Tetragonal Na3O4F from first principles

Na3O4F was built from Rb3O4F (C2/m) by replacing Rb by Na.

We optimised the atoms and lattice with plane-wave r2SCAN, keeping the symmetry. For comparison we relaxed it with the hybrid HSE06, PBEsol and the machine-learned potential SevenNet-l3i5.

Computing times, on virtual CPUs of a shared AMD EPYC server
Method | k-points | One run
r2SCAN | 10×10×10 | 38 s on 1 CPU
PBEsol | 10×10×10 | 22 s on 1 CPU
r2SCAN (second run) | 10×10×10 | 26 s on 1 CPU
HSE06 | 8×8×8 | 33 s on 6 CPUs
HSEsol | 8×8×8 | 39 s on 4 CPUs
SevenNet-l3i5 | n/a | under 1 s on 1 CPU
One run is the wall time to compute the 8-atom cell from scratch, at fixed geometry with those k-points, plus any analysis of its bands, orbitals and charges, which differs between methods.

A machine-learned potential finds that this structure, once disturbed, distorts and gains at least 33 meV per atom. HSE06 tends to make a metal's bands too wide and its moments too large, so a GGA is often nearer to measurement. The density of states is a broadened average over interpolated bands, and can be 20% or more from the value at the Fermi level itself.

data_Na3O4F
_symmetry_space_group_name_H-M 'I4/mmm'
_symmetry_Int_Tables_number 139
_cell_length_a 3.343
_cell_length_b 3.343
_cell_length_c 16.977
_cell_angle_alpha 90
_cell_angle_beta 90
_cell_angle_gamma 90
loop_
_atom_site_label
_atom_site_fract_x
_atom_site_fract_y
_atom_site_fract_z
O1 0 0 0.1332
O2 0 0 0.2122
F1 0 0 0.5
Na1 0 0 0
Na2 0 0 0.3482

Property | r2SCAN | HSE06 | PBEsol | SevenNet-l3i5
Formation energy (eV/atom) | −1.249 | −0.984 | −1.194 | −1.245
Volume per atom (Å³) | 11.86 | 12.12 | 12.03 | 12.41
Bulk modulus (GPa) | n/a | n/a | 41 | n/a
Density of states at E_F (states/eV per atom) | 0.84 | 0.53 | 0.81 | n/a
Shear modulus (GPa) | n/a | n/a | 16 | n/a
Debye temperature from elasticity (K) | n/a | n/a | 365 | n/a
Highest phonon at Γ (cm⁻¹) | 1209 | n/a | 1189 | 1162

It has no band gap in r2SCAN, and the states at the Fermi level are mainly O p. It has none in HSE06 or HSEsol either.

At 0 K, r2SCAN finds a vibration that is very soft or unstable.